Relaxed structures: LaRu3SiSb

A uniaxial stress strained LaRu3SiSb along [1-100]. Positive strain is tensile. The atoms and the rest of the lattice relaxed, so that the only stress is the imposed one.

LaRu3SiSb (P-6m2), -0.8% uniaxial strain along [1-100], relaxed in PBEsol (VASP):
{"group": "Amm2", "cell": {"a": 3.804, "b": 5.756, "c": 9.868}, "sites": [["La", "2a", 0, 0, 0.6657], ["Ru", "2b", 0.5, 0, 0.1763], ["Ru", "4e", 0.5, 0.2339, 0.4128], ["Sb", "2a", 0, 0, 0.9993], ["Si", "2a", 0, 0, 0.333]]}

LaRu3SiSb (P-6m2), +0.8% uniaxial strain along [1-100], relaxed in PBEsol (VASP):
{"group": "Amm2", "cell": {"a": 3.785, "b": 5.731, "c": 10.027}, "sites": [["La", "2a", 0, 0, 0.3323], ["Ru", "2b", 0.5, 0, 0.823], ["Ru", "4e", 0.5, 0.2361, 0.5896], ["Sb", "2a", 0, 0, 0.9993], ["Si", "2a", 0, 0, 0.6663]]}

LaRu3SiSb (P-6m2), +1.6% uniaxial strain along [1-100], relaxed in PBEsol (VASP):
{"group": "Amm2", "cell": {"a": 3.776, "b": 5.718, "c": 10.107}, "sites": [["La", "2a", 0, 0, 0.3311], ["Ru", "2b", 0.5, 0, 0.8228], ["Ru", "4e", 0.5, 0.2371, 0.5908], ["Sb", "2a", 0, 0, 0.9986], ["Si", "2a", 0, 0, 0.666]]}

LaRu3SiSb (P-6m2), +1.6% uniaxial strain along [1-100], other dimensions held, relaxed in PBEsol (VASP):
{"group": "Amm2", "cell": {"a": 3.794, "b": 5.743, "c": 10.107}, "sites": [["La", "2a", 0, 0, 0.3315], ["Ru", "2b", 0.5, 0, 0.8226], ["Ru", "4e", 0.5, 0.2366, 0.5905], ["Sb", "2a", 0, 0, 0.9988], ["Si", "2a", 0, 0, 0.6661]]}
